Relaxed structures: GaVGe2

Films of GaVGe2 with (11-20) faces were cut to different thicknesses. Each has the bulk's composition, and bare surfaces. Indices refer to the conventional cell of the ordered crystal (P3m1). The in-plane lattice was held at the bulk's, and all atoms relaxed.

The (11-20) surface of GaVGe2 (P3m1), 4.1 Å film, relaxed in PBEsol (GPAW):
16
Lattice="10.4099 0 0 0 7.1118 0 0 0 15.058" pbc="T T F"
Ge 8.545 5.556 6.103
Ge 0.323 1.207 6.258
V 8.227 0.901 6.431
Ge 5.591 0.865 6.466
Ga 6.889 3.082 6.87
V 9.456 3.411 6.991
Ge 1.657 3.43 7.069
Ga 3.534 5.254 7.335
Ga 3.534 1.698 7.723
Ge 1.657 6.986 7.989
V 9.456 6.967 8.067
Ga 6.889 6.638 8.188
Ge 5.591 4.421 8.592
V 8.227 4.457 8.627
Ge 0.323 4.763 8.8
Ge 8.545 2 8.955

The (11-20) surface of GaVGe2 (P3m1), 6.2 Å film, relaxed in PBEsol (GPAW) (doubtful: the cell's symmetry or starting geometry may have kept it from a lower structure):
24
Lattice="10.4099 0 0 0 7.1118 0 0 0 17.1159" pbc="T T F"
Ge 5.789 1.372 6.147
Ge 8.96 5.799 6.122
V 9.653 3.47 6.529
Ge 0.38 1.105 6.618
V 8.241 1.06 6.553
Ge 1.687 3.549 6.585
Ga 6.601 6.256 7.137
Ga 3.503 1.772 7.268
Ga 6.433 2.024 8.558
Ge 9.052 2.241 8.558
Ge 5.521 4.464 8.558
V 8.147 4.575 8.558
Ge 0.247 4.703 8.558
Ga 3.037 4.719 8.558
V 9.008 6.855 8.558
Ge 1.593 6.999 8.558
Ga 3.503 1.772 9.847
Ga 6.601 6.256 9.979
Ge 0.38 1.105 10.498
Ge 1.687 3.549 10.531
V 8.241 1.06 10.563
V 9.653 3.47 10.587
Ge 5.789 1.372 10.969
Ge 8.96 5.799 10.994

The (11-20) surface of GaVGe2 (P3m1), 8.2 Å film, relaxed in PBEsol (GPAW):
32
Lattice="10.4099 0 0 0 7.1118 0 0 0 19.1739" pbc="T T F"
Ge 8.874 5.628 6.029
Ge 5.636 0.896 6.402
Ge 0.228 0.974 6.496
V 8.149 0.772 6.57
Ga 6.977 3.083 6.604
V 9.581 3.375 6.639
Ge 1.615 3.254 6.693
Ga 3.928 2.424 7.474
V 8.273 4.539 8.362
Ge 1.522 6.946 8.392
Ge 5.615 4.325 8.479
V 9.27 6.838 8.508
Ge 8.517 2.093 8.618
Ga 6.584 6.805 8.573
Ge 0.396 4.508 8.67
Ga 3.277 5.175 9.337
Ga 3.277 1.619 9.837
Ge 0.396 0.952 10.504
Ga 6.584 3.249 10.601
Ge 8.517 5.649 10.556
Ge 5.615 0.769 10.695
V 9.27 3.283 10.665
V 8.273 0.983 10.812
Ge 1.522 3.39 10.781
Ga 3.928 5.98 11.7
Ge 1.615 6.809 12.481
V 9.581 6.93 12.535
V 8.149 4.328 12.604
Ga 6.977 6.639 12.57
Ge 0.228 4.53 12.678
Ge 5.636 4.452 12.772
Ge 8.874 2.072 13.144
